Relaxed structures: TiS

Films of TiS with (10-10) faces were cut to different thicknesses. Each has the bulk's composition, and bare surfaces. The in-plane lattice was held at the bulk's, and all atoms relaxed.

TiS (P63/mmc), relaxed in PBE:
{"group": "P6_3/mmc", "cell": {"a": 3.259, "c": 6.465}, "sites": [["S", "2c", "1/3", "2/3", 0.25], ["Ti", "2a", 0, 0, 0]]}

The (10-10) surface of TiS (P63/mmc), 5.6 Å film, relaxed in PBE:
8
Lattice="3.259 0 0 0 6.4646 0 0 0 17.7039" pbc="T T F"
S 0 1.616 6.489
Ti 1.629 0.174 7.668
Ti 1.629 3.059 7.668
S 0 4.848 8.11
S 1.629 1.616 9.594
Ti 0 3.406 10.035
Ti 0 6.291 10.035
S 1.629 4.848 11.215

The (10-10) surface of TiS (P63/mmc), 5.6 Å film, relaxed in r2SCAN:
8
Lattice="3.2686 0 0 0 6.4127 0 0 0 17.7039" pbc="T T F"
S 0 1.603 6.5
Ti 1.634 0.177 7.684
Ti 1.634 3.03 7.684
S 0 4.81 8.082
S 1.634 1.603 9.622
Ti 0 3.383 10.02
Ti 0 6.236 10.02
S 1.634 4.81 11.204

The (10-10) surface of TiS (P63/mmc), 8.5 Å film, relaxed in PBE:
12
Lattice="3.259 0 0 0 6.4646 0 0 0 20.5263" pbc="T T F"
S 0 1.616 6.495
Ti 1.629 0.133 7.625
Ti 1.629 3.099 7.625
S 0 4.848 8.219
S 1.629 1.616 9.43
Ti 0 0 10.263
Ti 0 3.232 10.263
S 1.629 4.848 11.096
S 0 1.616 12.307
Ti 1.629 3.365 12.901
Ti 1.629 6.332 12.901
S 0 4.848 14.031

The (10-10) surface of TiS (P63/mmc), 8.5 Å film, relaxed in r2SCAN:
12
Lattice="3.2686 0 0 0 6.4127 0 0 0 20.5263" pbc="T T F"
S 0 1.603 6.517
Ti 1.634 0.137 7.658
Ti 1.634 3.07 7.658
S 0 4.81 8.192
S 1.634 1.603 9.456
Ti 0 0 10.263
Ti 0 3.206 10.263
S 1.634 4.81 11.07
S 0 1.603 12.335
Ti 1.634 3.343 12.868
Ti 1.634 6.276 12.868
S 0 4.81 14.009

The (10-10) surface of TiS (P63/mmc), 11.3 Å film, relaxed in PBE:
16
Lattice="3.259 0 0 0 6.4646 0 0 0 23.3486" pbc="T T F"
S 0 1.616 6.444
Ti 1.629 0.126 7.575
Ti 1.629 3.106 7.575
S 0 4.848 8.224
S 1.629 1.616 9.38
Ti 0 3.251 10.204
Ti 0 6.446 10.204
S 1.629 4.848 11.191
S 0 1.616 12.158
Ti 1.629 0.019 13.144
Ti 1.629 3.214 13.144
S 0 4.848 13.969
S 1.629 1.616 15.125
Ti 0 3.359 15.774
Ti 0 6.338 15.774
S 1.629 4.848 16.904

The (10-10) surface of TiS (P63/mmc), 11.3 Å film, relaxed in r2SCAN:
16
Lattice="3.2686 0 0 0 6.4127 0 0 0 23.3486" pbc="T T F"
S 0 1.603 6.433
Ti 1.634 0.13 7.573
Ti 1.634 3.077 7.573
S 0 4.81 8.198
S 1.634 1.603 9.375
Ti 0 3.226 10.174
Ti 0 6.393 10.174
S 1.634 4.81 11.181
S 0 1.603 12.167
Ti 1.634 0.019 13.174
Ti 1.634 3.187 13.174
S 0 4.81 13.973
S 1.634 1.603 15.151
Ti 0 3.336 15.776
Ti 0 6.283 15.776
S 1.634 4.81 16.916
